Relaxed structures: Al7P2As3Sb2

In Al7P2As3Sb2, every Sb atom was replaced by N or Bi. Each began in the structure of Al7P2As3Sb2, and the atoms and the lattice relaxed within its symmetry.

Al7P2As3N2 (R3m), relaxed in r2SCAN:
{"group": "R3m", "cell": {"a": 3.72, "c": 64.372}, "sites": [["Al", "3a", 0, 0, 0.1401], ["Al", "3a", 0, 0, 0.2937], ["Al", "3a", 0, 0, 0.4207], ["Al", "3a", 0, 0, 0.5766], ["Al", "3a", 0, 0, 0.7172], ["Al", "3a", 0, 0, 0.8569], ["Al", "3a", 0, 0, 0.9974], ["As", "3a", 0, 0, 0.035], ["As", "3a", 0, 0, 0.4584], ["As", "3a", 0, 0, 0.8947], ["N", "3a", 0, 0, 0.323], ["N", "3a", 0, 0, 0.7465], ["P", "3a", 0, 0, 0.1767], ["P", "3a", 0, 0, 0.6131]]}

Al7P2As3N2 (R3m), relaxed in PBEsol:
{"group": "R3m", "cell": {"a": 3.71, "c": 64.483}, "sites": [["Al", "3a", 0, 0, 0.1401], ["Al", "3a", 0, 0, 0.2939], ["Al", "3a", 0, 0, 0.4205], ["Al", "3a", 0, 0, 0.5767], ["Al", "3a", 0, 0, 0.7173], ["Al", "3a", 0, 0, 0.8569], ["Al", "3a", 0, 0, 0.9972], ["As", "3a", 0, 0, 0.0349], ["As", "3a", 0, 0, 0.4581], ["As", "3a", 0, 0, 0.8946], ["N", "3a", 0, 0, 0.3232], ["N", "3a", 0, 0, 0.7466], ["P", "3a", 0, 0, 0.1767], ["P", "3a", 0, 0, 0.6132]]}

Al7P2As3N2 (R3m), relaxed in HSE06:
{"group": "R3m", "cell": {"a": 3.716, "c": 64.378}, "sites": [["Al", "3a", 0, 0, 0.1401], ["Al", "3a", 0, 0, 0.2938], ["Al", "3a", 0, 0, 0.4206], ["Al", "3a", 0, 0, 0.5767], ["Al", "3a", 0, 0, 0.7172], ["Al", "3a", 0, 0, 0.8569], ["Al", "3a", 0, 0, 0.9974], ["As", "3a", 0, 0, 0.035], ["As", "3a", 0, 0, 0.4582], ["As", "3a", 0, 0, 0.8947], ["N", "3a", 0, 0, 0.323], ["N", "3a", 0, 0, 0.7464], ["P", "3a", 0, 0, 0.1767], ["P", "3a", 0, 0, 0.6132]]}

Al7P2As3Bi2 (R3m), relaxed in r2SCAN:
{"group": "R3m", "cell": {"a": 4.1, "c": 70.767}, "sites": [["Al", "3a", 0, 0, 0.1431], ["Al", "3a", 0, 0, 0.2869], ["Al", "3a", 0, 0, 0.4305], ["Al", "3a", 0, 0, 0.5656], ["Al", "3a", 0, 0, 0.7205], ["Al", "3a", 0, 0, 0.8532], ["Al", "3a", 0, 0, 0.9993], ["As", "3a", 0, 0, 0.1083], ["As", "3a", 0, 0, 0.531], ["As", "3a", 0, 0, 0.9645], ["Bi", "3a", 0, 0, 0.2485], ["Bi", "3a", 0, 0, 0.682], ["P", "3a", 0, 0, 0.3969], ["P", "3a", 0, 0, 0.8196]]}

Al7P2As3Bi2 (R3m), relaxed in PBEsol:
{"group": "R3m", "cell": {"a": 4.088, "c": 70.741}, "sites": [["Al", "3a", 0, 0, 0.1431], ["Al", "3a", 0, 0, 0.2869], ["Al", "3a", 0, 0, 0.4307], ["Al", "3a", 0, 0, 0.5652], ["Al", "3a", 0, 0, 0.721], ["Al", "3a", 0, 0, 0.8529], ["Al", "3a", 0, 0, 0.9993], ["As", "3a", 0, 0, 0.1083], ["As", "3a", 0, 0, 0.5306], ["As", "3a", 0, 0, 0.9646], ["Bi", "3a", 0, 0, 0.2485], ["Bi", "3a", 0, 0, 0.6824], ["P", "3a", 0, 0, 0.3971], ["P", "3a", 0, 0, 0.8194]]}

Al7P2As3Bi2 (R3m), relaxed in HSE06:
{"group": "R3m", "cell": {"a": 4.099, "c": 70.709}, "sites": [["Al", "3a", 0, 0, 0.1431], ["Al", "3a", 0, 0, 0.2869], ["Al", "3a", 0, 0, 0.4305], ["Al", "3a", 0, 0, 0.5658], ["Al", "3a", 0, 0, 0.7204], ["Al", "3a", 0, 0, 0.8533], ["Al", "3a", 0, 0, 0.9993], ["As", "3a", 0, 0, 0.1083], ["As", "3a", 0, 0, 0.531], ["As", "3a", 0, 0, 0.9645], ["Bi", "3a", 0, 0, 0.2485], ["Bi", "3a", 0, 0, 0.682], ["P", "3a", 0, 0, 0.3969], ["P", "3a", 0, 0, 0.8196]]}
